Computed properties of ScRuGa5 (P4/mmm)

This crystal was modelled from ScRhGa5 (P4/mmm) by replacing Rh by Ru.

The geometry is from r2SCAN (our DFT code, 500 eV cutoff) under symmetry constraints. Values from the hybrid HSE06 (our DFT code), PBEsol (our DFT code) and the machine-learned potential PET-OMat-S follow a separate relaxation.

Computing times, on virtual CPUs of a shared AMD EPYC server
Method | k-points | One run
r2SCAN (our DFT code) | 9×9×6 | 40 s on 1 CPU
PBEsol (our DFT code) | 9×9×6 | 26 s on 1 CPU
r2SCAN (our DFT code, second run) | 9×9×6 | 27 s on 1 CPU
MS1 (VASP) | 9×9×6 | not given
HSE06 (our DFT code) | 7×7×5 | 33 s on 4 CPUs
HISS (our DFT code) | 7×7×5 | 35 s on 4 CPUs
PET-OMat-S | n/a | under 1 s on 1 CPU
One run is the wall time to compute the 7-atom cell from scratch, at fixed geometry with those k-points, plus any analysis of its bands, orbitals and charges, which differs between methods.

HSE06 tends to make a metal's bands too wide and its moments too large, so a GGA is often nearer to measurement. The density of states is a broadened average over interpolated bands, and can be 20% or more from the value at the Fermi level itself.

Formation energy (eV/atom): r2SCAN gives −0.488, HSE06 gives −0.530, PBEsol gives −0.479, PET-OMat-S gives −0.437
Volume per atom (Å³): r2SCAN gives 16.85, HSE06 gives 16.97, PBEsol gives 16.60, PET-OMat-S gives 17.43
Bulk modulus (GPa): HSE06 gives 102, PBEsol gives 105, PET-OMat-S gives 91
Density of states at E_F (states/eV per atom): r2SCAN gives 0.33, HSE06 gives 0.28, PBEsol gives 0.35
Shear modulus (GPa): HSE06 gives 49, PBEsol gives 50, PET-OMat-S gives 42
Debye temperature from elasticity (K): HSE06 gives 344, PBEsol gives 345, PET-OMat-S gives 321
Highest phonon at Γ (cm⁻¹): r2SCAN gives 276, HSE06 gives 276, PBEsol gives 277, PET-OMat-S gives 258

It has no band gap in r2SCAN, and the states at the Fermi level are mainly Ga p and Ru d. It has none in HSE06 or HISS either.

At 0 K, r2SCAN finds no imaginary vibration at the zone centre.

The crystal is tetragonal (P4/mmm). Its primitive cell in extended XYZ format, in Å:
7
Lattice="4.2061 0 0 0 4.2061 0 0 0 6.6679" pbc="T T T"
Sc 0 0 0
Ga 2.103 2.103 0
Ga 0 2.103 1.976
Ga 0 2.103 4.692
Ga 2.103 0 1.976
Ga 2.103 0 4.692
Ru 0 0 3.334